Crystal record: V4N (Cmmm)

This crystal was modelled from Ti4N (Cmmm) by replacing Ti by V.

Our DFT code relaxed the cell in r2SCAN, with our DFT code's soft PAW datasets, plane waves to 500 eV, Gaussian smearing of 0.1 eV. A copy was also relaxed with PBEsol (our DFT code).

Computing times, on virtual CPUs of a shared AMD EPYC server
Method | k-points | One run
r2SCAN (our DFT code) | 7×7×12 | 33 s on 1 CPU
PBEsol (our DFT code) | 7×7×12 | 19 s on 1 CPU
r2SCAN+rVV10 (our DFT code) | 7×7×12 | 19 s on 1 CPU
MS-PBEl (VASP) | 7×7×12 | not given
HSE06 (our DFT code) | 6×6×10 | 45 s on 2 CPUs
HSE12s (our DFT code) | 6×6×10 | 48 s on 2 CPUs
RPA@r2SCAN (VASP) | n/a | not given
PBEsol+DMFT (w2dynamics) | 14×10×10 | not given
One run is the wall time to compute the 5-atom cell from scratch, at fixed geometry with those k-points, plus any analysis of its bands, orbitals and charges, which differs between methods. The RPA's time for a cell covers about twenty starts of its program, on the primitive cell and several k-meshes, which count as one run. DMFT's k-points and times are for primitive cells, which can have fewer atoms, and one run covers its bands and all the iterations of its loop.

The plasma energy is the unscreened one, from the bands' slopes on the Fermi surface, which was sampled on a fine grid of its own, and not on the k-mesh. It is not the plasmon's energy, which is shifted by transitions between bands. Among metals that have been measured, Drude fits to optical data mostly come within 10% of such values for simple and noble metals. They are up to about 40% lower for transition metals and their compounds, and lower still for strongly correlated ones. The mean over directions is a root mean square. The product ρλ of resistivity and mean free path follows from the Fermi surface alone, which was sampled on a fine grid of its own, and not on the k-mesh. It assumes one mean free path λ for all electrons, and gives neither ρ nor λ by itself. The smaller it is, the less resistivity a thin film's or wire's surfaces add. As a guide to real films it is rough: among metals that have been measured, fits to resistivity against thickness match it for some, and are larger for most, at times tenfold. The mean over directions is a harmonic one.

The crystal is orthorhombic (Cmmm). Its primitive cell in POSCAR format:
V4N
1.0
3.0115 -3.3306 0
3.0115 3.3306 0
0 0 2.9164
N V
1 4
Direct
0.5 0.5 0.5
0.2604 0.2604 0
0.7396 0.7396 0
0.7824 0.2176 0.5
0.2176 0.7824 0.5

At 0 K, PBEsol finds no imaginary vibration in a supercell of 180 atoms. The RPA's numerical error is about 5 meV per atom in a crystal with a clear gap and 15 in one without, or at times three times that, so it doesn't resolve smaller differences. In RPA@r2SCAN (VASP), at the r2SCAN geometry, this crystal's formation energy from the elements is −0.566 eV/atom.

Formation energy (eV/atom): r2SCAN gives −0.644, PBEsol gives −0.635
Volume per atom (Å³): r2SCAN gives 11.70, PBEsol gives 11.47
Drude plasma energy (mean over directions), in eV: r2SCAN gives 4.07, PBEsol gives 4.12
Resistivity times mean free path, ρλ (mean over directions), in 10⁻¹⁶ Ω m²: r2SCAN gives 12.5, PBEsol gives 12.1

It has no band gap in r2SCAN, and the states at the Fermi level are mainly V d. It has none in HSE06 or HSE12s either. Dynamical mean-field theory (PBEsol+DMFT in w2dynamics; U = 5.8 eV and J = 0.64 eV on V d; a static U of 6 eV on N p) describes the paramagnet at 600 K. Such results depend on U and J, and some true Mott insulators stay metals. The paramagnet is a Fermi liquid. It has a mass enhancement of 1.3 and no large unscreened d moment.